Relaxed structures: ZrTaSTe3

In ZrTaSTe3, every Zr atom was replaced by Ti, Sn or Hf. Each began in the structure of ZrTaSTe3, and the atoms and the lattice relaxed within its symmetry.

TiTaSTe3 (P3m1), relaxed in HSE06+D3(BJ):
{"group": "P3m1", "cell": {"a": 3.542, "c": 12.568}, "sites": [["S", "1b", "1/3", "2/3", 0.8691], ["Ta", "1a", 0, 0, 0.9794], ["Te", "1b", "1/3", "2/3", 0.3678], ["Te", "1c", "2/3", "1/3", 0.1285], ["Te", "1c", "2/3", "1/3", 0.6478], ["Ti", "1a", 0, 0, 0.5075]]}

SnTaSTe3 (P3m1), relaxed in rVV10:
{"group": "P3m1", "cell": {"a": 3.79, "c": 13.745}, "sites": [["S", "1b", "1/3", "2/3", 0.8845], ["Sn", "1a", 0, 0, 0.5083], ["Ta", "1a", 0, 0, 0.979], ["Te", "1b", "1/3", "2/3", 0.3547], ["Te", "1c", "2/3", "1/3", 0.1144], ["Te", "1c", "2/3", "1/3", 0.6591]]}

SnTaSTe3 (P3m1), relaxed in HSE06+D3(BJ):
{"group": "P3m1", "cell": {"a": 3.731, "c": 12.639}, "sites": [["S", "1b", "1/3", "2/3", 0.8778], ["Sn", "1a", 0, 0, 0.5071], ["Ta", "1a", 0, 0, 0.9802], ["Te", "1b", "1/3", "2/3", 0.3591], ["Te", "1c", "2/3", "1/3", 0.1223], ["Te", "1c", "2/3", "1/3", 0.6535]]}

HfTaSTe3 (P3m1), relaxed in rVV10:
{"group": "P3m1", "cell": {"a": 3.782, "c": 13.256}, "sites": [["Hf", "1a", 0, 0, 0.5085], ["S", "1b", "1/3", "2/3", 0.879], ["Ta", "1a", 0, 0, 0.9778], ["Te", "1b", "1/3", "2/3", 0.3665], ["Te", "1c", "2/3", "1/3", 0.1179], ["Te", "1c", "2/3", "1/3", 0.6503]]}

HfTaSTe3 (P3m1), relaxed in HSE06+D3(BJ):
{"group": "P3m1", "cell": {"a": 3.642, "c": 12.616}, "sites": [["Hf", "1a", 0, 0, 0.5067], ["S", "1b", "1/3", "2/3", 0.8743], ["Ta", "1a", 0, 0, 0.9803], ["Te", "1b", "1/3", "2/3", 0.3585], ["Te", "1c", "2/3", "1/3", 0.1252], ["Te", "1c", "2/3", "1/3", 0.655]]}

TiTaSTe3 (P3m1), held on the lattice of ZrTaSTe3, relaxed in r2SCAN+D3(BJ):
{"group": "P3m1", "cell": {"a": 3.733, "c": 13.229}, "sites": [["S", "1b", "1/3", "2/3", 0.8801], ["Ta", "1a", 0, 0, 0.9782], ["Te", "1b", "1/3", "2/3", 0.3782], ["Te", "1c", "2/3", "1/3", 0.1162], ["Te", "1c", "2/3", "1/3", 0.6388], ["Ti", "1a", 0, 0, 0.5085]]}

TiTaSTe3 (P3m1), held on the lattice of ZrTaSTe3, relaxed in rVV10:
{"group": "P3m1", "cell": {"a": 3.775, "c": 13.306}, "sites": [["S", "1b", "1/3", "2/3", 0.8788], ["Ta", "1a", 0, 0, 0.9776], ["Te", "1b", "1/3", "2/3", 0.3766], ["Te", "1c", "2/3", "1/3", 0.1179], ["Te", "1c", "2/3", "1/3", 0.6405], ["Ti", "1a", 0, 0, 0.5085]]}

TiTaSTe3 (P3m1), held on the lattice of ZrTaSTe3, relaxed in HSE06+D3(BJ):
{"group": "P3m1", "cell": {"a": 3.636, "c": 12.608}, "sites": [["S", "1b", "1/3", "2/3", 0.8734], ["Ta", "1a", 0, 0, 0.98], ["Te", "1b", "1/3", "2/3", 0.3696], ["Te", "1c", "2/3", "1/3", 0.1258], ["Te", "1c", "2/3", "1/3", 0.6444], ["Ti", "1a", 0, 0, 0.5067]]}
